Pb2Sn2MgCdS6 (C2)

Pb2Sn2MgCdS6 was derived from PbSnZnSe3 (Imm2; itself made from PbSe by substitution) by replacing Zn by Cd, then replacing 50% of the Cd by Mg in an ordered pattern, then replacing Se by S.

Method
The geometry is from r2SCAN (VASP, 450 eV cutoff) under symmetry constraints. Single-point runs followed with the hybrid HSE06 (VASP).

Computing times, on virtual CPUs of a shared Intel Xeon server
Method | k-points | One run
r2SCAN (VASP) | 5×5×5 | not given
r2SCAN (GPAW) | 5×5×5 | 8.3 min on 8 CPUs
TASK (GPAW) | 5×5×5 | 6 min on 6 CPUs
r2SCAN0 (VASP) | 3×3×3 | not given
HSE06 (VASP) | 6×6×6 | not given
One run is the wall time to compute the 12-atom cell from scratch, at fixed geometry with those k-points, plus any analysis of its bands, orbitals and charges, which differs between methods. HSE06 (VASP) takes its exact exchange from every second k-point along each axis.

A machine-learned potential finds that this structure, once disturbed, distorts and gains at least 8 meV per atom. The HSE06 k-mesh misses a band edge, which was reached by a step of 0.11 eV along the r2SCAN bands. Spin-orbit coupling is left out of the properties listed below, though the crystal holds Pb. The formation energy's elemental references include the S8 molecule.

Properties
Property | r2SCAN | HSE06
Band gap (eV) | 0.67 | 0.91
Formation energy (eV/atom) | −0.718 | n/a
Volume per atom (Å³) | 23.61 | n/a
Harmonic-mean hole mass (m_e) | 0.29 | n/a

In r2SCAN the gap is indirect; the valence edge is mainly S p and Sn s. r2SCAN0 typically makes a semiconductor's gap 0.7 eV too wide. The hybrid r2SCAN0 in the program VASP disagrees on the band gap, giving 1.62 eV. PBEsol in the program GPAW disagrees on the band gap, giving 0.28 eV.

Stability
At 0 K, the machine-learned potential PET-OMAD-S finds it unstable, with imaginary vibration at the zone centre (down to 57i cm⁻¹).

Structure
The crystal is monoclinic (C2). Its primitive cell in extended XYZ format, in Å:
12
Lattice="-1.9923 -2.9005 -6.1346 1.9923 2.9005 -6.1346 3.9794 -5.7974 0" pbc="T T T"
Mg 0 0 -4.08
Cd 1.99 -2.899 -10.155
S 2.009 -5.801 -5.91
S 1.971 0.004 -5.91
S 4.039 -2.898 -8.469
S -0.06 -2.899 -8.469
S 3.973 -3.023 -4.182
S 0.007 -2.775 -4.182
Sn 0 0 -12.217
Sn 1.99 -2.899 -6.041
Pb 1.99 -2.899 -2
Pb 0 0 -8.133